Computed properties of HgSnSTe (I-4m2)

This crystal was built from PbSnSTe (I-4m2; itself made from PbS by substitution) by replacing Pb by Hg.

How was it computed?
The geometry is from r2SCAN (VASP, 500 eV cutoff) under symmetry constraints. Values from PBEsol (GPAW) and the machine-learned potential PET-OMat-S follow a separate relaxation.

Computing times, on virtual CPUs of a shared Intel Xeon server
Method | k-points | One run
r2SCAN (VASP) | 8×8×8 | not given
PBEsol (GPAW) | 8×8×8 | 2.7 min on 6 CPUs
r2SCAN+rVV10 (VASP) | 8×8×8 | not given
HSE06 (VASP) | 5×5×5 | not given
PET-OMat-S | n/a | under 1 s on 1 CPU
One run is the wall time to compute the 8-atom cell from scratch, at fixed geometry with those k-points, plus any analysis of its bands, orbitals and charges, which differs between methods.

A machine-learned potential finds that this structure, once disturbed, distorts and gains at least 55 meV per atom. The formation energy's elemental references include the S8 molecule. Optical values are for the mean permittivity over polarisations, from direct transitions, broadened by 0.1 eV or more, and lack excitons, local fields and phonons. They have a k-mesh of their own (12×12×12), which can leave them a few per cent off. Free electrons have Gaussian fillings of 0.2 eV here, and an assumed damping of 0.1 eV. In tests on known metals, the reflectance of orange or red light was typically 5 points off, but up to 30 in coloured ones such as copper and gold. In tests on known crystals, the index and extinction at 193 nm were typically 0.1 off, and at times 0.6. The density of states is a broadened average over interpolated bands, and can be 20% or more from the value at the Fermi level itself.

Where are the atoms?
The crystal is tetragonal, I-4m2 (No. 119), with a = 5.992 Å, c = 11.796 Å. Its sites are S 2a (0, 0, 0), 2c (0, 1/2, 1/4); Sn 4f (0, 1/2, 0.0205); Te 2b (0, 0, 1/2), 2d (1/2, 0, 1/4); Hg 4e (0, 0, 0.2377).

What does the calculation predict?
Formation energy (eV/atom): r2SCAN gives −0.167, PBEsol gives −0.205, PET-OMat-S gives −0.138
Volume per atom (Å³): r2SCAN gives 26.47, PBEsol gives 25.45, PET-OMat-S gives 27.28
Reflectance at 589 nm (%): r2SCAN gives 54.0, PBEsol gives 60.2
Refractive index at 589 nm: r2SCAN gives 3.73, PBEsol gives 3.75
Extinction coefficient at 193 nm: r2SCAN gives 1.55, PBEsol gives 1.74
Density of states at E_F (states/eV per atom): r2SCAN gives 0.27, PBEsol gives 0.29

It has no band gap in r2SCAN.

What is known of its stability?
At 0 K, PET-OMat-S finds it unstable, with imaginary vibration at the zone centre (down to 113i cm⁻¹).